Relaxed structures: AgSn

In AgSn, every Sn atom was replaced by Sb or Bi. Each began in the structure of AgSn, and the atoms and the lattice relaxed within its symmetry.

AgSn (Cmcm), relaxed in r2SCAN (VASP):
{"group": "Cmcm", "cell": {"a": 3.671, "b": 10.664, "c": 4.524}, "sites": [["Ag", "4c", 0, 0.084, 0.75], ["Sn", "4c", 0, 0.3558, 0.75]]}

AgSn (Cmcm), relaxed in PBEsol (VASP):
{"group": "Cmcm", "cell": {"a": 3.572, "b": 10.604, "c": 4.505}, "sites": [["Ag", "4c", 0, 0.0824, 0.75], ["Sn", "4c", 0, 0.3535, 0.75]]}

AgSn (Cmcm), relaxed in optPBE-vdW (VASP):
{"group": "Cmcm", "cell": {"a": 3.671, "b": 10.947, "c": 4.605}, "sites": [["Ag", "4c", 0, 0.0831, 0.75], ["Sn", "4c", 0, 0.3534, 0.75]]}

AgSn (Cmcm), relaxed in LDA (SIESTA):
{"group": "Cmcm", "cell": {"a": 3.554, "b": 10.545, "c": 4.459}, "sites": [["Ag", "4c", 0, 0.0822, 0.75], ["Sn", "4c", 0, 0.3535, 0.75]]}

AgSb (Cmcm), relaxed in r2SCAN (VASP):
{"group": "Cmcm", "cell": {"a": 4.073, "b": 10.569, "c": 4.218}, "sites": [["Ag", "4c", 0, 0.0929, 0.75], ["Sb", "4c", 0, 0.3637, 0.75]]}

AgSb (Cmcm), relaxed in PBEsol (VASP):
{"group": "Cmcm", "cell": {"a": 3.99, "b": 10.471, "c": 4.179}, "sites": [["Ag", "4c", 0, 0.0907, 0.75], ["Sb", "4c", 0, 0.3608, 0.75]]}

AgSb (Cmcm), relaxed in optPBE-vdW (VASP):
{"group": "Cmcm", "cell": {"a": 4.1, "b": 10.758, "c": 4.277}, "sites": [["Ag", "4c", 0, 0.0921, 0.75], ["Sb", "4c", 0, 0.3618, 0.75]]}

AgSb (Cmcm), relaxed in LDA (SIESTA):
{"group": "Cmcm", "cell": {"a": 3.945, "b": 10.48, "c": 4.17}, "sites": [["Ag", "4c", 0, 0.0884, 0.75], ["Sb", "4c", 0, 0.3586, 0.75]]}

AgBi (Cmcm), relaxed in r2SCAN (VASP):
{"group": "Cmcm", "cell": {"a": 4.144, "b": 10.832, "c": 4.372}, "sites": [["Ag", "4c", 0, 0.0845, 0.75], ["Bi", "4c", 0, 0.3595, 0.75]]}

AgBi (Cmcm), relaxed in PBEsol (VASP):
{"group": "Cmcm", "cell": {"a": 4.03, "b": 10.759, "c": 4.357}, "sites": [["Ag", "4c", 0, 0.0823, 0.75], ["Bi", "4c", 0, 0.3566, 0.75]]}

AgBi (Cmcm), relaxed in optPBE-vdW (VASP):
{"group": "Cmcm", "cell": {"a": 4.133, "b": 11.062, "c": 4.443}, "sites": [["Ag", "4c", 0, 0.0834, 0.75], ["Bi", "4c", 0, 0.3563, 0.75]]}

AgBi (Cmcm), relaxed in LDA (SIESTA):
{"group": "Cmcm", "cell": {"a": 3.973, "b": 10.74, "c": 4.348}, "sites": [["Ag", "4c", 0, 0.0808, 0.75], ["Bi", "4c", 0, 0.3549, 0.75]]}

AgBi (Cmcm), held on the lattice of AgSn, relaxed in r2SCAN (VASP):
{"group": "Cmcm", "cell": {"a": 3.672, "b": 10.661, "c": 4.524}, "sites": [["Ag", "4c", 0, 0.0808, 0.75], ["Bi", "4c", 0, 0.3527, 0.75]]}

AgBi (Cmcm), held on the lattice of AgSn, relaxed in PBEsol (VASP):
{"group": "Cmcm", "cell": {"a": 3.572, "b": 10.604, "c": 4.505}, "sites": [["Ag", "4c", 0, 0.0797, 0.75], ["Bi", "4c", 0, 0.3512, 0.75]]}

AgBi (Cmcm), held on the lattice of AgSn, relaxed in optPBE-vdW (VASP):
{"group": "Cmcm", "cell": {"a": 3.672, "b": 10.947, "c": 4.605}, "sites": [["Ag", "4c", 0, 0.08, 0.75], ["Bi", "4c", 0, 0.3511, 0.75]]}

AgBi (Cmcm), held on the lattice of AgSn, relaxed in LDA (SIESTA):
{"group": "Cmcm", "cell": {"a": 3.553, "b": 10.547, "c": 4.458}, "sites": [["Ag", "4c", 0, 0.0794, 0.75], ["Bi", "4c", 0, 0.3512, 0.75]]}
